Relaxed structures: Hf3ZrBi2P2

In Hf3ZrBi2P2, one Zr atom in 4 was replaced by Sc or Ta. All runs used one cell of 32 atoms, in which the atoms and the lattice relaxed.

Hf3ZrBi2P2 (P3m1), relaxed in HISS:
{"group": "P3m1", "cell": {"a": 3.824, "c": 13.338}, "sites": [["Bi", "1a", 0, 0, 0.3501], ["Bi", "1c", "2/3", "1/3", 0.8481], ["Hf", "1a", 0, 0, 0.6975], ["Hf", "1a", 0, 0, 0.9991], ["Hf", "1c", "2/3", "1/3", 0.5009], ["P", "1b", "1/3", "2/3", 0.0964], ["P", "1b", "1/3", "2/3", 0.5992], ["Zr", "1c", "2/3", "1/3", 0.1972]]}

Sc substituting for Zr in Hf3ZrBi2P2 (P3m1), 1 in 4, relaxed in r2SCAN:
{"group": "P3m1", "cell": {"a": 7.687, "c": 13.419}, "sites": [["Bi", "1a", 0, 0, 0.152], ["Bi", "1b", "1/3", "2/3", 0.6487], ["Bi", "3d", 0.0004, 0.5002, 0.1526], ["Bi", "3d", 0.3327, 0.1663, 0.6491], ["Hf", "1a", 0, 0, 0.4986], ["Hf", "1b", "1/3", "2/3", 0.0014], ["Hf", "1b", "1/3", "2/3", 0.3035], ["Hf", "3d", 0.3325, 0.1662, 0.3031], ["Hf", "3d", 0.3351, 0.1676, 0.0015], ["Hf", "3d", 0.5007, 0.0013, 0.4984], ["P", "1c", "2/3", "1/3", 0.3999], ["P", "1c", "2/3", "1/3", 0.9037], ["P", "3d", 0.1656, 0.3312, 0.904], ["P", "3d", 0.1668, 0.3336, 0.401], ["Sc", "1a", 0, 0, 0.7999], ["Zr", "3d", 0.0005, 0.5002, 0.803]]}

Sc substituting for Zr in Hf3ZrBi2P2 (P3m1), 1 in 4, relaxed in PBEsol:
{"group": "P3m1", "cell": {"a": 7.587, "c": 13.409}, "sites": [["Bi", "1a", 0, 0, 0.1519], ["Bi", "1b", "1/3", "2/3", 0.6491], ["Bi", "3d", 0.0004, 0.5002, 0.1524], ["Bi", "3d", 0.3323, 0.1662, 0.6497], ["Hf", "1a", 0, 0, 0.4984], ["Hf", "1b", "1/3", "2/3", 0.0007], ["Hf", "1b", "1/3", "2/3", 0.3037], ["Hf", "3d", 0.3325, 0.1662, 0.3033], ["Hf", "3d", 0.335, 0.1675, 0.0011], ["Hf", "3d", 0.5007, 0.0013, 0.4983], ["P", "1c", "2/3", "1/3", 0.4], ["P", "1c", "2/3", "1/3", 0.9031], ["P", "3d", 0.1654, 0.3308, 0.9034], ["P", "3d", 0.1668, 0.3336, 0.4012], ["Sc", "1a", 0, 0, 0.8009], ["Zr", "3d", 0.0007, 0.5004, 0.8033]]}

Sc substituting for Zr in Hf3ZrBi2P2 (P3m1), 1 in 4, relaxed in HSE06:
{"group": "P3m1", "cell": {"a": 7.657, "c": 13.422}, "sites": [["Bi", "1a", 0, 0, 0.1518], ["Bi", "1b", "1/3", "2/3", 0.6494], ["Bi", "3d", 0.0004, 0.5002, 0.1524], ["Bi", "3d", 0.3329, 0.1664, 0.6498], ["Hf", "1a", 0, 0, 0.4993], ["Hf", "1b", "1/3", "2/3", 0.0013], ["Hf", "1b", "1/3", "2/3", 0.3033], ["Hf", "3d", 0.3324, 0.1662, 0.3029], ["Hf", "3d", 0.3354, 0.1677, 0.0013], ["Hf", "3d", 0.5006, 0.0012, 0.4991], ["P", "1c", "2/3", "1/3", 0.4002], ["P", "1c", "2/3", "1/3", 0.9028], ["P", "3d", 0.1656, 0.3311, 0.9031], ["P", "3d", 0.1668, 0.3335, 0.4013], ["Sc", "1a", 0, 0, 0.7998], ["Zr", "3d", 0.0003, 0.5002, 0.8029]]}

Sc substituting for Zr in Hf3ZrBi2P2 (P3m1), 1 in 4, relaxed in HISS:
{"group": "P3m1", "cell": {"a": 7.647, "c": 13.361}, "sites": [["Bi", "1a", 0, 0, 0.1518], ["Bi", "1b", "1/3", "2/3", 0.6492], ["Bi", "3d", 0.0004, 0.5002, 0.1525], ["Bi", "3d", 0.333, 0.1665, 0.6495], ["Hf", "1a", 0, 0, 0.4994], ["Hf", "1b", "1/3", "2/3", 0.0017], ["Hf", "1b", "1/3", "2/3", 0.3031], ["Hf", "3d", 0.3323, 0.1661, 0.3028], ["Hf", "3d", 0.3356, 0.1678, 0.0016], ["Hf", "3d", 0.5006, 0.0012, 0.4992], ["P", "1c", "2/3", "1/3", 0.4002], ["P", "1c", "2/3", "1/3", 0.903], ["P", "3d", 0.1655, 0.3311, 0.9032], ["P", "3d", 0.1668, 0.3336, 0.4013], ["Sc", "1a", 0, 0, 0.7993], ["Zr", "3d", 0.0002, 0.5001, 0.8026]]}

Ta substituting for Zr in Hf3ZrBi2P2 (P3m1), 1 in 4, relaxed in r2SCAN:
{"group": "P3m1", "cell": {"a": 7.677, "c": 13.327}, "sites": [["Bi", "1a", 0, 0, 0.1526], ["Bi", "1b", "1/3", "2/3", 0.6509], ["Bi", "3d", 0.0002, 0.5001, 0.1507], ["Bi", "3d", 0.326, 0.163, 0.652], ["Hf", "1a", 0, 0, 0.4964], ["Hf", "1b", "1/3", "2/3", 0.3026], ["Hf", "1b", "1/3", "2/3", 0.998], ["Hf", "3d", 0.0009, 0.5005, 0.4994], ["Hf", "3d", 0.3295, 0.1647, 0.9992], ["Hf", "3d", 0.3351, 0.1676, 0.3034], ["P", "1c", "2/3", "1/3", 0.4025], ["P", "1c", "2/3", "1/3", 0.905], ["P", "3d", 0.1651, 0.3302, 0.9014], ["P", "3d", 0.1672, 0.3344, 0.4004], ["Ta", "1a", 0, 0, 0.8111], ["Zr", "3d", 0.5011, 0.0022, 0.8024]]}

Ta substituting for Zr in Hf3ZrBi2P2 (P3m1), 1 in 4, relaxed in PBEsol:
{"group": "P3m1", "cell": {"a": 7.587, "c": 13.299}, "sites": [["Bi", "1a", 0, 0, 0.1525], ["Bi", "1b", "1/3", "2/3", 0.6514], ["Bi", "3d", 0.0004, 0.5002, 0.1507], ["Bi", "3d", 0.3265, 0.1633, 0.6522], ["Hf", "1a", 0, 0, 0.4965], ["Hf", "1b", "1/3", "2/3", 0.3029], ["Hf", "1b", "1/3", "2/3", 0.9975], ["Hf", "3d", 0.0009, 0.5005, 0.4995], ["Hf", "3d", 0.33, 0.165, 0.9991], ["Hf", "3d", 0.335, 0.1675, 0.3036], ["P", "1c", "2/3", "1/3", 0.4025], ["P", "1c", "2/3", "1/3", 0.9047], ["P", "3d", 0.1652, 0.3303, 0.901], ["P", "3d", 0.1672, 0.3343, 0.4006], ["Ta", "1a", 0, 0, 0.8101], ["Zr", "3d", 0.5012, 0.0024, 0.8028]]}

Ta substituting for Zr in Hf3ZrBi2P2 (P3m1), 1 in 4, relaxed in HSE06:
{"group": "P3m1", "cell": {"a": 7.649, "c": 13.316}, "sites": [["Bi", "1a", 0, 0, 0.1524], ["Bi", "1b", "1/3", "2/3", 0.6518], ["Bi", "3d", 0.0001, 0.5001, 0.1505], ["Bi", "3d", 0.3262, 0.1631, 0.6527], ["Hf", "1a", 0, 0, 0.497], ["Hf", "1b", "1/3", "2/3", 0.3023], ["Hf", "1b", "1/3", "2/3", 0.9979], ["Hf", "3d", 0.0009, 0.5005, 0.5001], ["Hf", "3d", 0.3295, 0.1648, 0.999], ["Hf", "3d", 0.3351, 0.1676, 0.3032], ["P", "1c", "2/3", "1/3", 0.4027], ["P", "1c", "2/3", "1/3", 0.9041], ["P", "3d", 0.1653, 0.3305, 0.9006], ["P", "3d", 0.1672, 0.3344, 0.4006], ["Ta", "1a", 0, 0, 0.8104], ["Zr", "3d", 0.5011, 0.0022, 0.8024]]}

Ta substituting for Zr in Hf3ZrBi2P2 (P3m1), 1 in 4, relaxed in HISS:
{"group": "P3m1", "cell": {"a": 7.637, "c": 13.255}, "sites": [["Bi", "1a", 0, 0, 0.1525], ["Bi", "1b", "1/3", "2/3", 0.6516], ["Bi", "3d", 0.3259, 0.1629, 0.6526], ["Bi", "3d", 0.5, 0, 0.1505], ["Hf", "1a", 0, 0, 0.4971], ["Hf", "1b", "1/3", "2/3", 0.3021], ["Hf", "1b", "1/3", "2/3", 0.9981], ["Hf", "3d", 0.0009, 0.5005, 0.5002], ["Hf", "3d", 0.329, 0.1645, 0.9991], ["Hf", "3d", 0.3353, 0.1676, 0.3031], ["P", "1c", "2/3", "1/3", 0.4028], ["P", "1c", "2/3", "1/3", 0.9044], ["P", "3d", 0.1653, 0.3306, 0.9007], ["P", "3d", 0.1672, 0.3344, 0.4006], ["Ta", "1a", 0, 0, 0.8107], ["Zr", "3d", 0.5011, 0.0023, 0.8021]]}
